Computed properties of Na3LiSn2O6 (P1)

Na3LiSn2O6 was built from Na2TiO3 (C2/c) by replacing Ti by Sn, then replacing 25% of the Na by Li in an ordered pattern.

r2SCAN: meta-GGA DFT (our DFT code), gave the structure
HSE06: hybrid DFT (VASP), at the r2SCAN geometry
PBEsol: plane-wave DFT (our DFT code), relaxed for itself

Computing times, on virtual CPUs of a shared AMD EPYC server
Method | k-points | One run
r2SCAN (our DFT code) | 5×5×5 | 1.8 min on 1 CPU
PBEsol (our DFT code) | 5×5×5 | 77 s on 1 CPU
mBJ (VASP) | 5×5×5 | not given
MS0 (VASP) | 5×5×5 | not given
HISS (our DFT code) | 3×3×3 | 73 s on 1 CPU
HSE06 (VASP) | 3×3×3 | not given
One run is the wall time to compute the 12-atom cell from scratch, at fixed geometry with those k-points, plus any analysis of its bands, orbitals and charges, which differs between methods.

The crystal is triclinic (P1). Its primitive cell in POSCAR format:
Na3LiSn2O6
1.0
4.9676 -3.3248 -0.1215
4.9851 3.3534 -0.2202
-2.5562 -0.082 5.1215
O Li Na Sn
6 1 3 2
Direct
0.8845 0.1257 0.7453
0.1288 0.9021 0.2806
0.7145 0.5682 0.5608
0.2916 0.4279 0.4198
0.4006 0.2996 0.9064
0.5761 0.7109 0.0668
0.0834 0.2046 0.5867
0.9255 0.742 0.4355
0.7599 0.9306 0.9455
0.2406 0.0826 0.0681
0.5874 0.407 0.7365
0.4072 0.5988 0.2481

Na has 5 O at 2.23 to 2.47 Å; Li has 3 O at 1.95 to 2.14 Å; Sn has 5 O at 1.93 to 2.12 Å.

At 0 K, r2SCAN finds no imaginary vibration at the zone centre.

Property | r2SCAN | HSE06 | PBEsol
Band gap (eV) | 2.71 | 3.81 | 2.11
Formation energy (eV/atom) | −1.846 | n/a | −1.724
Volume per atom (Å³) | 13.94 | n/a | 14.05
Mean static permittivity | 6.7 | n/a | 7.3
Bulk modulus (GPa) | n/a | n/a | 61
Harmonic-mean electron mass (m_e) | 0.411 | n/a | 0.391

In r2SCAN the gap is direct; the valence edge is mainly O p; the conduction edge is mainly Na s and O s.